Relaxed structures: TaWSi4

One point defect at a time was put into TaWSi4: Si vacancy (next to 5 Si, 3 Ta and 2 W); Si-on-W antisite. The perfect cell has 36 atoms. Its lattice was held, and the atoms relaxed.

A neutral Si-on-W antisite in TaWSi4 (Cmmm), 36-atom cell, relaxed in r2SCAN:
{"group": "Immm", "cell": {"a": 7.957, "b": 9.164, "c": 13.758}, "sites": [["Si", "2a", 0, 0, 0], ["Si", "4e", 0.1611, 0.5, 0.5], ["Si", "4f", 0.1658, 0, 0.5], ["Si", "8m", 0.1664, 0.5, 0.1662], ["Si", "8m", 0.1671, 0, 0.1709], ["Si", "8n", 0.1678, 0.2557, 0], ["Si", "16o", 0.1669, 0.2489, 0.3326], ["Ta", "4h", 0, 0.2513, 0.5], ["Ta", "8l", 0, 0.2479, 0.1652], ["W", "2d", 0, 0.5, 0], ["W", "4i", 0, 0, 0.3338], ["W", "4j", 0, 0.5, 0.333]]}

A neutral Si-on-W antisite in TaWSi4 (Cmmm), 36-atom cell, relaxed in PBEsol:
{"group": "Immm", "cell": {"a": 7.967, "b": 9.134, "c": 13.709}, "sites": [["Si", "2a", 0, 0, 0], ["Si", "4e", 0.1614, 0.5, 0.5], ["Si", "4f", 0.1659, 0, 0.5], ["Si", "8m", 0.1666, 0.5, 0.1661], ["Si", "8m", 0.1677, 0, 0.1706], ["Si", "8n", 0.1684, 0.2554, 0], ["Si", "16o", 0.167, 0.2488, 0.3326], ["Ta", "4h", 0, 0.2511, 0.5], ["Ta", "8l", 0, 0.248, 0.1652], ["W", "2d", 0, 0.5, 0], ["W", "4i", 0, 0, 0.3337], ["W", "4j", 0, 0.5, 0.3328]]}
